Relaxed structures: Sc2Pd9Te

The amount of Pt in Sc2Pd9Te was varied, by putting it in place of one Pd atom (site 4 of 4) in cells of 48, 24 and 12 atoms. In each cell the atoms and the lattice relaxed.

Sc2Pd9Te (P4/mmm), relaxed in rVV10 (VASP):
{"group": "P4/mmm", "cell": {"a": 4.056, "c": 12.285}, "sites": [["Pd", "1c", 0.5, 0.5, 0], ["Pd", "2e", 0, 0.5, 0.5], ["Pd", "2h", 0.5, 0.5, 0.335], ["Pd", "4i", 0, 0.5, 0.1733], ["Sc", "2g", 0, 0, 0.3392], ["Te", "1a", 0, 0, 0]]}

Sc2Pd9Te (P4/mmm), relaxed in r2SCAN+D3(BJ)-ATM+SOC (our DFT code):
{"group": "P4/mmm", "cell": {"a": 3.975, "c": 12.043}, "sites": [["Pd", "1c", 0.5, 0.5, 0], ["Pd", "2e", 0, 0.5, 0.5], ["Pd", "2h", 0.5, 0.5, 0.3345], ["Pd", "4i", 0, 0.5, 0.1716], ["Sc", "2g", 0, 0, 0.3387], ["Te", "1a", 0, 0, 0]]}

Sc2Pd9Te (P4/mmm), relaxed in HSE06 (our DFT code):
{"group": "P4/mmm", "cell": {"a": 3.989, "c": 12.049}, "sites": [["Pd", "1c", 0.5, 0.5, 0], ["Pd", "2e", 0, 0.5, 0.5], ["Pd", "2h", 0.5, 0.5, 0.3338], ["Pd", "4i", 0, 0.5, 0.1699], ["Sc", "2g", 0, 0, 0.3378], ["Te", "1a", 0, 0, 0]]}

Pt substituting for Pd (site 4 of 4) in Sc2Pd9Te (P4/mmm), 2.78% Pt, relaxed in r2SCAN (our DFT code):
48
Lattice="0 7.9748 0 -7.9706 0 0 3.9853 -3.9874 12.0975" pbc="T T T"
Te -3.985 0.007 0.023
Pd -6.055 1.994 0.018
Pd -1.916 1.994 0.018
Te -3.985 3.98 0.023
Pd -5.979 5.981 0.001
Pd -1.992 5.981 0.001
Pd -3.985 1.994 2.029
Pd -5.984 0.007 2.071
Pd -1.986 0.007 2.071
Pd -5.984 3.981 2.071
Pd -1.986 3.981 2.071
Pd -3.985 5.981 2.071
Pd 0 5.981 2.08
Pt 0 1.994 2.188
Pd -5.975 5.981 4.045
Pd -1.996 5.981 4.045
Sc -3.985 -0.005 4.093
Sc 0 0.006 4.095
Pd -5.944 1.994 4.058
Pd -2.027 1.994 4.058
Sc -3.985 3.992 4.093
Sc 0 3.981 4.095
Pd 0 5.981 6.045
Pd -3.985 -1.994 6.053
Pd -1.993 -0.002 6.052
Pd 1.993 -0.002 6.052
Pd -3.985 1.994 6.053
Pd 0 1.994 6.053
Pd -1.993 3.99 6.052
Pd 1.993 3.99 6.052
Sc -3.985 -0.005 7.992
Sc 0 0 7.997
Sc -3.985 3.992 7.992
Sc 0 3.987 7.997
Pd -1.974 -1.994 8.053
Pd 1.974 -1.994 8.053
Pd -1.991 1.994 8.051
Pd 1.991 1.994 8.051
Pd -3.985 -1.994 9.982
Pd -1.991 -0.004 10.018
Pd 1.991 -0.004 10.018
Pd -3.985 1.994 10.013
Pd 0 1.994 10.02
Pd -1.991 3.991 10.018
Pd 1.991 3.991 10.018
Pd 0 -1.994 10.073
Te -3.985 0.027 12.035
Te -3.985 3.96 12.035

Pt substituting for Pd (site 4 of 4) in Sc2Pd9Te (P4/mmm), 2.78% Pt, relaxed in PBEsol (our DFT code):
48
Lattice="0 7.9174 0 -7.9104 0 0 3.9552 -3.9587 11.9558" pbc="T T T"
Te -3.955 0.005 0.009
Pd -5.991 1.979 0.013
Pd -1.919 1.979 0.013
Te -3.955 3.953 0.009
Pd -5.932 5.938 0.001
Pd -1.978 5.938 0.001
Pd -5.938 0.004 2.032
Pd -1.972 0.004 2.032
Pd -3.955 1.979 2.002
Pd -5.938 3.955 2.032
Pd -1.972 3.955 2.032
Pd -3.955 5.938 2.033
Pd 0 5.938 2.035
Pt 0 1.979 2.119
Sc -3.955 -0.004 4.048
Pd -5.912 1.979 3.997
Pd -1.999 1.979 3.997
Sc -3.955 3.963 4.048
Pd -5.93 5.938 3.988
Pd -1.98 5.938 3.988
Sc 0 0.002 4.052
Sc 0 3.957 4.052
Pd -3.955 -1.979 5.982
Pd 0 -1.979 5.976
Pd -1.978 -0.002 5.98
Pd 1.978 -0.002 5.98
Pd -3.955 1.979 5.977
Pd 0 1.979 5.982
Pd -1.978 3.96 5.98
Pd 1.978 3.96 5.98
Sc -3.955 -0.004 7.898
Sc 0 0 7.902
Sc -3.955 3.963 7.898
Sc 0 3.959 7.902
Pd -1.964 -1.979 7.969
Pd 1.964 -1.979 7.969
Pd -1.977 1.979 7.967
Pd 1.977 1.979 7.967
Pd -3.955 -1.979 9.891
Pd -1.976 -0.002 9.918
Pd 1.976 -0.002 9.918
Pd -3.955 1.979 9.911
Pd 0 1.979 9.92
Pd -1.976 3.961 9.918
Pd 1.976 3.961 9.918
Pd 0 -1.979 9.961
Te -3.955 0.022 11.916
Te -3.955 3.937 11.916

Pt substituting for Pd (site 4 of 4) in Sc2Pd9Te (P4/mmm), 2.78% Pt, relaxed in HSE06 (our DFT code):
48
Lattice="0 7.9822 0 -7.9796 0 0 3.9898 -3.9911 12.0407" pbc="T T T"
Te -3.99 0.001 0.033
Pd -6.07 1.996 0.016
Pd -1.91 1.996 0.016
Te -3.99 3.99 0.033
Pd -5.993 5.987 0.002
Pd -1.986 5.987 0.002
Pd -5.99 0.009 2.038
Pd -1.99 0.009 2.038
Pd -3.99 1.996 1.985
Pd -5.99 3.982 2.038
Pd -1.99 3.982 2.038
Pd -3.99 5.987 2.031
Pd 0 5.987 2.05
Pt 0 1.996 2.156
Pd -5.951 1.996 4.026
Pd -2.029 1.996 4.026
Pd -5.977 5.987 4.014
Pd -2.002 5.987 4.014
Sc -3.99 -0.001 4.06
Sc 0 0.008 4.06
Sc -3.99 3.992 4.06
Sc 0 3.983 4.06
Pd -3.99 -1.996 6.027
Pd -1.996 -0.002 6.023
Pd 1.996 -0.002 6.023
Pd -3.99 1.996 6.025
Pd 0 1.996 6.024
Pd -1.996 3.993 6.023
Pd 1.996 3.993 6.023
Pd 0 5.987 6.013
Pd -1.971 -1.996 8.026
Pd 1.971 -1.996 8.026
Sc -3.99 -0.005 7.966
Sc 0 0 7.973
Pd -1.994 1.996 8.024
Pd 1.994 1.996 8.024
Sc -3.99 3.996 7.966
Sc 0 3.991 7.973
Pd -3.99 -1.996 9.948
Pd -1.994 -0.004 9.997
Pd 1.994 -0.004 9.997
Pd -3.99 1.996 9.989
Pd 0 1.996 9.998
Pd -1.994 3.995 9.997
Pd 1.994 3.995 9.997
Pd 0 -1.996 10.062
Te -3.99 0.024 11.978
Te -3.99 3.967 11.978

Pt substituting for Pd (site 4 of 4) in Sc2Pd9Te (P4/mmm), 5.56% Pt, relaxed in r2SCAN (our DFT code):
24
Lattice="-3.9791 3.9821 0 -3.9791 -3.9821 0 0 -3.9821 12.143" pbc="T T T"
Pd -5.891 -1.991 0.012
Pd -2.067 -1.991 0.012
Pd -3.979 1.991 2.033
Pd -5.969 0 2.08
Pd -1.99 0 2.08
Pt -3.979 -1.991 2.192
Sc -3.979 -3.969 4.11
Pd -6.006 -1.991 4.073
Pd -1.952 -1.991 4.073
Sc -3.979 -0.013 4.11
Pd -3.979 -5.973 6.083
Pd -5.969 -3.982 6.077
Pd -1.99 -3.982 6.077
Pd -3.979 -1.991 6.069
Sc -3.979 -3.99 8.016
Sc -3.979 0.008 8.016
Pd -5.945 -1.991 8.081
Pd -2.013 -1.991 8.081
Pd -3.979 -5.973 10.009
Pd -5.969 -3.982 10.055
Pd -1.99 -3.982 10.055
Pd -3.979 -1.991 10.1
Te -3.979 -3.944 12.11
Te -3.979 -0.038 12.11

Pt substituting for Pd (site 4 of 4) in Sc2Pd9Te (P4/mmm), 5.56% Pt, relaxed in PBEsol (our DFT code):
24
Lattice="-3.9482 3.9515 0 -3.9482 -3.9515 0 0 -3.9515 12.0116" pbc="T T T"
Pd -5.863 -1.976 0.013
Pd -2.033 -1.976 0.013
Pd -5.922 0 2.043
Pd -1.974 0 2.043
Pd -3.948 1.976 2.009
Pt -3.948 -1.976 2.127
Pd -5.945 -1.976 4.016
Pd -1.952 -1.976 4.016
Sc -3.948 -3.944 4.071
Sc -3.948 -0.008 4.071
Pd -3.948 -5.927 6.009
Pd -5.922 -3.951 6.011
Pd -1.974 -3.951 6.011
Pd -3.948 -1.976 6.007
Sc -3.948 -3.957 7.929
Sc -3.948 0.005 7.929
Pd -5.909 -1.976 8.004
Pd -1.987 -1.976 8.004
Pd -3.948 -5.927 9.934
Pd -5.922 -3.951 9.963
Pd -1.974 -3.951 9.963
Pd -3.948 -1.976 9.993
Te -3.948 -3.92 11.98
Te -3.948 -0.031 11.98

Pt substituting for Pd (site 4 of 4) in Sc2Pd9Te (P4/mmm), 5.56% Pt, relaxed in HSE06 (our DFT code):
24
Lattice="-3.9842 3.9837 0 -3.9842 -3.9837 0 0 -3.9837 12.0825" pbc="T T T"
Pd -5.909 -1.992 0.01
Pd -2.059 -1.992 0.01
Pd -5.976 0 2.046
Pd -1.992 0 2.046
Pd -3.984 1.992 1.995
Pt -3.984 -1.992 2.144
Pd -6.007 -1.992 4.038
Pd -1.961 -1.992 4.038
Sc -3.984 -3.973 4.074
Sc -3.984 -0.011 4.074
Pd -5.976 -3.984 6.047
Pd -1.992 -3.984 6.047
Pd -3.984 -1.992 6.037
Pd -3.984 -5.976 6.052
Sc -3.984 -3.991 7.987
Sc -3.984 0.007 7.987
Pd -5.953 -1.992 8.051
Pd -2.016 -1.992 8.051
Pd -3.984 -5.975 9.984
Pd -5.976 -3.984 10.031
Pd -1.992 -3.984 10.031
Pd -3.984 -1.992 10.079
Te -3.984 -3.959 12.064
Te -3.984 -0.024 12.064

Pt substituting for Pd (site 4 of 4) in Sc2Pd9Te (P4/mmm), 11.1% Pt, relaxed in r2SCAN (our DFT code):
12
Lattice="3.9838 0 0 0 3.9822 0 0 0 12.1282" pbc="T T T"
Pd 1.992 1.991 0.026
Pd 1.992 0 2.076
Pt 0 1.991 2.129
Sc 0 0 4.092
Pd 1.992 1.991 4.075
Pd 1.992 0 6.074
Pd 0 1.991 6.069
Sc 0 0 7.999
Pd 1.992 1.991 8.075
Pd 1.992 0 10.039
Pd 0 1.991 10.05
Te 0 0 12.064

Pt substituting for Pd (site 4 of 4) in Sc2Pd9Te (P4/mmm), 11.1% Pt, relaxed in PBEsol (our DFT code):
12
Lattice="3.953 0 0 0 3.9582 0 0 0 11.983" pbc="T T T"
Pd 1.976 1.979 0.025
Pd 1.976 0 2.038
Pt 0 1.979 2.081
Pd 1.976 1.979 4.012
Sc 0 0 4.054
Pd 1.976 0 6
Pd 0 1.979 5.994
Sc 0 0 7.905
Pd 1.976 1.979 7.986
Pd 1.976 0 9.935
Pd 0 1.979 9.942
Te 0 0 11.927

Pt substituting for Pd (site 4 of 4) in Sc2Pd9Te (P4/mmm), 11.1% Pt, relaxed in rVV10 (VASP):
12
Lattice="4.0525 0 0 0 4.056 0 0 0 12.3339" pbc="T T T"
Pd 2.026 2.028 0.031
Pd 2.026 0 2.128
Pt 0 2.028 2.195
Sc 0 0 4.17
Pd 2.026 2.028 4.156
Pd 2.026 0 6.178
Pd 0 2.028 6.173
Sc 0 0 8.13
Pd 2.026 2.028 8.204
Pd 2.026 0 10.187
Pd 0 2.028 10.198
Te 0 0 12.254

Pt substituting for Pd (site 4 of 4) in Sc2Pd9Te (P4/mmm), 11.1% Pt, relaxed in r2SCAN+D3(BJ)-ATM+SOC (our DFT code):
12
Lattice="3.9724 0 0 0 3.9731 0 0 0 12.0742" pbc="T T T"
Pd 1.986 1.987 0.027
Pd 1.986 0 2.076
Pt 0 1.987 2.105
Sc 0 0 4.081
Pd 1.986 1.987 4.051
Pd 1.986 0 6.045
Pd 0 1.987 6.041
Sc 0 0 7.968
Pd 1.986 1.987 8.037
Pd 1.986 0 9.994
Pd 0 1.987 10.006
Te 0 0 12.014

Pt substituting for Pd (site 4 of 4) in Sc2Pd9Te (P4/mmm), 11.1% Pt, relaxed in HSE06 (our DFT code):
12
Lattice="3.9837 0 0 0 3.9733 0 0 0 12.106" pbc="T T T"
Pd 1.992 1.987 0.019
Pd 1.992 0 2.063
Pt 0 1.987 2.075
Sc 0 0 4.074
Pd 1.992 1.987 4.051
Pd 1.992 0 6.064
Pd 0 1.987 6.059
Sc 0 0 7.993
Pd 1.992 1.987 8.073
Pd 1.992 0 10.05
Pd 0 1.987 10.057
Te 0 0 12.056
